LaIrGe2 (Cmcm)

The starting structure is a calculated one from the Open Quantum Materials Database.

We optimised the atoms and lattice with plane-wave r2SCAN in our DFT code, keeping the symmetry. For comparison we relaxed it with the hybrid HSE06 (our DFT code), PBEsol (our DFT code) and the machine-learned potential PET-OMat-S.

Computing times, on virtual CPUs of a shared AMD EPYC server
Method | k-points | One run
r2SCAN (our DFT code) | 8×8×8 | 1.9 min on 1 CPU
r2SCAN (GPAW) | 8×8×8 | not given
PBEsol (our DFT code) | 8×8×8 | 74 s on 1 CPU
r2SCAN+SOC (our DFT code) | 8×8×8 | 2.1 min on 4 CPUs
HSE06 (our DFT code) | 7×7×7 | 97 s on 8 CPUs
PET-OMat-S | n/a | under 1 s on 1 CPU
One run is the wall time to compute the 8-atom cell from scratch, at fixed geometry with those k-points, plus any analysis of its bands, orbitals and charges, which differs between methods.

HSE06 tends to make a metal's bands too wide and its moments too large, so a GGA is often nearer to measurement. The density of states is a broadened average over interpolated bands, and can be 20% or more from the value at the Fermi level itself.

Orthorhombic, Cmcm (No. 63), with a = 4.409 Å, b = 17.254 Å, c = 4.392 Å
Ge 4c (0, 0.4592, 1/4), 4c (0, 0.7496, 1/4)
La 4c (0, 0.1092, 1/4)
Ir 4c (0, 0.3198, 1/4)

Property | r2SCAN | HSE06 | PBEsol | PET-OMat-S
Formation energy (eV/atom) | −0.895 | −0.949 | −0.840 | −0.822
Volume per atom (Å³) | 20.88 | 20.72 | 20.37 | 21.27
Bulk modulus (GPa) | n/a | n/a | 117 | 98
Density of states at E_F (states/eV per atom) | 0.48 | 0.37 | 0.53 | n/a
Shear modulus (GPa) | n/a | n/a | 45 | 34
Debye temperature from elasticity (K) | n/a | n/a | 262 | 230
Highest phonon at Γ (cm⁻¹) | n/a | n/a | 254 | 231

It has no band gap in r2SCAN. It has none in HSE06 either.

At 0 K, PBEsol finds no imaginary vibration at the zone centre.